Relaxed structures: PtPdSb4

The Pd and Pt atoms of PtPdSb4 were arranged in different patterns on the sites that they share. All patterns used one cell of 24 atoms with 8 of these sites, and the atoms and the lattice relaxed.

PtPdSb4 (Imma), relaxed in PBEsol (VASP):
{"group": "Imma", "cell": {"a": 9.251, "b": 13.074, "c": 9.259}, "sites": [["Pd", "4a", 0, 0, 0], ["Pd", "4d", 0.25, 0.25, 0.75], ["Pt", "4b", 0, 0, 0.5], ["Pt", "4c", 0.25, 0.25, 0.25], ["Sb", "8h", 0, 0.1247, 0.2503], ["Sb", "8h", 0, 0.1253, 0.7493], ["Sb", "16j", 0.2495, 0.125, 0.5007]]}

PtPdSb4 (Fd-3m), relaxed in PBEsol (VASP):
{"group": "Fd-3m", "origin": 2, "cell": {"a": 13.083}, "sites": [["Pd", "16c", 0, 0, 0], ["Pt", "16d", 0, 0, 0.5], ["Sb", "8a", 0.125, 0.125, 0.125], ["Sb", "8b", 0.125, 0.125, 0.625], ["Sb", "48f", 0.1243, 0.375, 0.375]]}

PtPdSb4 (R-3m), relaxed in r2SCAN (VASP):
{"group": "R-3m", "cell": {"a": 4.656, "c": 22.894}, "sites": [["Pd", "3a", 0, 0, 0], ["Pt", "3b", 0, 0, 0.5], ["Sb", "6c", 0, 0, 0.1248], ["Sb", "6c", 0, 0, 0.3748]]}

PtPdSb4 (R-3m), relaxed in PBEsol (VASP):
{"group": "R-3m", "cell": {"a": 4.622, "c": 22.699}, "sites": [["Pd", "3a", 0, 0, 0], ["Pt", "3b", 0, 0, 0.5], ["Sb", "6c", 0, 0, 0.1247], ["Sb", "6c", 0, 0, 0.3747]]}
